Relaxed structures: Cd5HgSe3Te3

In Cd5HgSe3Te3, every Cd atom was replaced by Mg, Mn or Zn. Each began in the structure of Cd5HgSe3Te3, and the atoms and the lattice relaxed within its symmetry.

Cd5HgSe3Te3 (P3m1), relaxed in PBEsol (VASP):
{"group": "P3m1", "cell": {"a": 4.456, "c": 21.87}, "sites": [["Cd", "1b", "1/3", "2/3", 0.0088], ["Cd", "1b", "1/3", "2/3", 0.3417], ["Cd", "1c", "2/3", "1/3", 0.1649], ["Cd", "1c", "2/3", "1/3", 0.4972], ["Cd", "1c", "2/3", "1/3", 0.8325], ["Hg", "1b", "1/3", "2/3", 0.6556], ["Se", "1b", "1/3", "2/3", 0.1294], ["Se", "1b", "1/3", "2/3", 0.4623], ["Se", "1c", "2/3", "1/3", 0.6185], ["Te", "1b", "1/3", "2/3", 0.7847], ["Te", "1c", "2/3", "1/3", 0.2937], ["Te", "1c", "2/3", "1/3", 0.9608]]}

Zn5HgSe3Te3 (P3m1), relaxed in PBEsol (VASP):
{"group": "P3m1", "cell": {"a": 4.192, "c": 20.683}, "sites": [["Hg", "1b", "1/3", "2/3", 0.6593], ["Se", "1b", "1/3", "2/3", 0.13], ["Se", "1b", "1/3", "2/3", 0.4563], ["Se", "1c", "2/3", "1/3", 0.6087], ["Te", "1b", "1/3", "2/3", 0.7937], ["Te", "1c", "2/3", "1/3", 0.292], ["Te", "1c", "2/3", "1/3", 0.9657], ["Zn", "1b", "1/3", "2/3", 0.0118], ["Zn", "1b", "1/3", "2/3", 0.3381], ["Zn", "1c", "2/3", "1/3", 0.1648], ["Zn", "1c", "2/3", "1/3", 0.4905], ["Zn", "1c", "2/3", "1/3", 0.839]]}

Zn5HgSe3Te3 (P3m1), held on the lattice of Cd5HgSe3Te3, relaxed in PBEsol (VASP):
{"group": "P3m1", "cell": {"a": 4.456, "c": 21.891}, "sites": [["Hg", "1b", "1/3", "2/3", 0.6569], ["Se", "1b", "1/3", "2/3", 0.1287], ["Se", "1b", "1/3", "2/3", 0.4557], ["Se", "1c", "2/3", "1/3", 0.6098], ["Te", "1b", "1/3", "2/3", 0.7937], ["Te", "1c", "2/3", "1/3", 0.2933], ["Te", "1c", "2/3", "1/3", 0.9661], ["Zn", "1b", "1/3", "2/3", 0.0113], ["Zn", "1b", "1/3", "2/3", 0.3382], ["Zn", "1c", "2/3", "1/3", 0.1657], ["Zn", "1c", "2/3", "1/3", 0.4924], ["Zn", "1c", "2/3", "1/3", 0.8382]]}
